NbZrSnO6 (P3m1)

This crystal was built from HfZrTiO6 (P3m1; itself made from HfO2 by substitution) by replacing Hf by Nb, then replacing Ti by Sn.

How was it computed?
The geometry is from PBE (VASP, 520 eV cutoff) under symmetry constraints. Values from the machine-learned potential MACE-MPA-0 follow a separate relaxation.

Computing times, on virtual CPUs of a shared server
Method | k-points | One run
PBE (VASP) | 11×11×4 | 3.1 min on 1 CPU
MS2 (VASP) | 11×11×4 | 5.1 min on 2 CPUs
MACE-MPA-0 | n/a | under 1 s on 1 CPU
One run is the wall time to compute the 9-atom cell from scratch, at fixed geometry with those k-points, plus any analysis of its bands, orbitals and charges, which differs between methods.

A machine-learned potential finds that this structure, once disturbed, distorts and gains at least 99 meV per atom. The density of states is a broadened average over interpolated bands, and can be 20% or more from the value at the Fermi level itself.

Where are the atoms?
The crystal is trigonal (P3m1). Its primitive cell in POSCAR format:
NbZrSnO6
1.0
3.5986 0 0
-1.7993 3.1165 0
0 0 9.1654
O Sn Zr Nb
6 1 1 1
Direct
0 0 0.7601
0.6667 0.3333 0.9375
0.6667 0.3333 0.378
0.3333 0.6667 0.5516
0.3333 0.6667 0.1006
0 0 0.256
0.6667 0.3333 0.6731
0 0 0.0119
0.3333 0.6667 0.3313

What does the calculation predict?
Property | PBE | MACE-MPA-0
Formation energy (eV/atom) | −2.399 | −2.518
Volume per atom (Å³) | 11.42 | 11.63
Bulk modulus (GPa) | n/a | 143
Density of states at E_F (states/eV per atom) | 0.30 | n/a

It has no band gap in PBE, and the states at the Fermi level are mainly O p, Sn s and Nb d.

What is known of its stability?
At 0 K, MACE-MPA-0 finds it unstable, with imaginary vibration in a supercell of 36 atoms (down to 265i cm⁻¹).